Relaxed structures: YHf4Co5

Films of YHf4Co5 were cut with (110) or (101) faces. Each has the bulk's composition, and bare surfaces. Indices refer to the conventional cell of the ordered crystal (P4/mmm). The in-plane lattice was held at the bulk's, and all atoms relaxed.

YHf4Co5 (P4/mmm), spin-polarized, relaxed in PBEsol:
{"group": "P4/mmm", "cell": {"a": 3.132, "c": 15.945}, "sites": [["Co", "1d", 0.5, 0.5, 0.5], ["Co", "2h", 0.5, 0.5, 0.1237], ["Co", "2h", 0.5, 0.5, 0.3105], ["Hf", "2g", 0, 0, 0.2081], ["Hf", "2g", 0, 0, 0.4034], ["Y", "1a", 0, 0, 0]]}

The (110) surface of YHf4Co5 (P4/mmm), 8.9 Å film, spin-polarized, relaxed in r2SCAN:
40
Lattice="16.1396 0 0 0 4.5242 0 0 0 19.6432" pbc="T T F"
Y 0 2.262 6.1
Hf 3.381 2.262 6.475
Hf 6.505 2.262 6.451
Hf 9.634 2.262 6.451
Hf 12.758 2.262 6.475
Co 1.923 0 6.575
Co 14.217 0 6.575
Co 4.936 0 6.709
Co 8.07 0 6.709
Co 11.203 0 6.709
Y 0 0 8.613
Co 1.873 2.262 8.608
Co 4.943 2.262 8.645
Co 8.07 2.262 8.643
Co 11.196 2.262 8.645
Co 14.267 2.262 8.608
Hf 3.311 0 8.706
Hf 6.489 0 8.703
Hf 9.65 0 8.703
Hf 12.829 0 8.706
Hf 3.311 2.262 10.937
Hf 6.489 2.262 10.94
Hf 9.65 2.262 10.94
Hf 12.829 2.262 10.937
Co 1.873 0 11.035
Co 4.943 0 10.998
Co 8.07 0 11
Co 11.196 0 10.998
Co 14.267 0 11.035
Y 0 2.262 11.03
Co 4.936 2.262 12.934
Co 8.07 2.262 12.934
Co 11.203 2.262 12.934
Co 1.923 2.262 13.068
Co 14.217 2.262 13.068
Hf 3.381 0 13.168
Hf 6.505 0 13.192
Hf 9.634 0 13.192
Hf 12.758 0 13.168
Y 0 0 13.543

The (110) surface of YHf4Co5 (P4/mmm), 8.9 Å film, spin-polarized, relaxed in PBEsol:
40
Lattice="15.9449 0 0 0 4.4287 0 0 0 19.6432" pbc="T T F"
Y 0 2.214 6.154
Hf 3.288 2.214 6.516
Hf 6.415 2.214 6.509
Hf 9.53 2.214 6.509
Hf 12.657 2.214 6.516
Co 1.889 0 6.723
Co 14.056 0 6.723
Co 4.892 0 6.783
Co 7.972 0 6.785
Co 11.053 0 6.783
Y 0 0 8.643
Co 1.875 2.214 8.622
Co 7.972 2.214 8.646
Co 14.07 2.214 8.622
Hf 3.27 0 8.737
Hf 6.41 0 8.731
Hf 9.535 0 8.731
Hf 12.675 0 8.737
Co 4.895 2.214 8.656
Co 11.05 2.214 8.656
Hf 3.27 2.214 10.906
Hf 6.41 2.214 10.912
Hf 9.535 2.214 10.912
Hf 12.675 2.214 10.906
Co 1.875 0 11.022
Co 4.895 0 10.987
Co 7.972 0 10.997
Co 11.05 0 10.987
Co 14.07 0 11.022
Y 0 2.214 11
Co 1.889 2.214 12.92
Co 4.892 2.214 12.86
Co 7.972 2.214 12.859
Co 11.053 2.214 12.86
Co 14.056 2.214 12.92
Hf 3.288 0 13.128
Hf 6.415 0 13.135
Hf 9.53 0 13.135
Hf 12.657 0 13.128
Y 0 0 13.489

The (101) surface of YHf4Co5 (P4/mmm), 9.2 Å film, spin-polarized, relaxed in r2SCAN:
30
Lattice="16.4536 0 0 0 3.1991 0 0 0 21.6252" pbc="T T F"
Co 1.691 1.6 6.505
Hf 9.226 0 6.724
Hf 12.417 0 7.24
Co 4.424 1.6 7.178
Y 15.9 0 7.486
Co 7.836 1.6 8.015
Hf 2.667 0 8.228
Co 10.681 1.6 8.397
Hf 5.82 0 8.719
Co 13.641 1.6 8.815
Co 0.858 1.6 9.501
Hf 8.861 0 9.793
Co 3.904 1.6 10.091
Hf 11.999 0 10.306
Y 15.231 0 10.813
Co 7.005 1.6 10.813
Hf 2.01 0 11.319
Co 10.105 1.6 11.534
Hf 5.148 0 11.832
Co 13.151 1.6 12.124
Co 0.368 1.6 12.81
Hf 8.19 0 12.907
Co 3.328 1.6 13.228
Hf 11.342 0 13.397
Co 6.174 1.6 13.61
Y 14.563 0 14.14
Hf 1.592 0 14.385
Co 9.586 1.6 14.447
Hf 4.783 0 14.901
Co 12.319 1.6 15.12

The (101) surface of YHf4Co5 (P4/mmm), 9.2 Å film, spin-polarized, relaxed in PBEsol:
30
Lattice="16.2495 0 0 0 3.1316 0 0 0 21.6252" pbc="T T F"
Hf 9.083 0 6.789
Co 1.379 1.566 6.78
Hf 12.202 0 7.327
Co 4.407 1.566 7.338
Y 15.626 0 7.518
Co 7.794 1.566 8.091
Hf 2.618 0 8.238
Co 10.524 1.566 8.438
Hf 5.775 0 8.712
Co 13.375 1.566 8.867
Co 0.866 1.566 9.519
Hf 8.775 0 9.86
Co 3.885 1.566 10.048
Hf 11.845 0 10.347
Y 15.042 0 10.813
Co 6.918 1.566 10.813
Hf 1.991 0 11.278
Co 9.951 1.566 11.577
Hf 5.06 0 11.765
Co 12.97 1.566 12.106
Co 0.461 1.566 12.759
Hf 8.06 0 12.913
Co 3.311 1.566 13.188
Hf 11.217 0 13.387
Co 6.041 1.566 13.534
Y 14.458 0 14.107
Hf 1.633 0 14.298
Co 9.428 1.566 14.288
Hf 4.752 0 14.837
Co 12.457 1.566 14.846
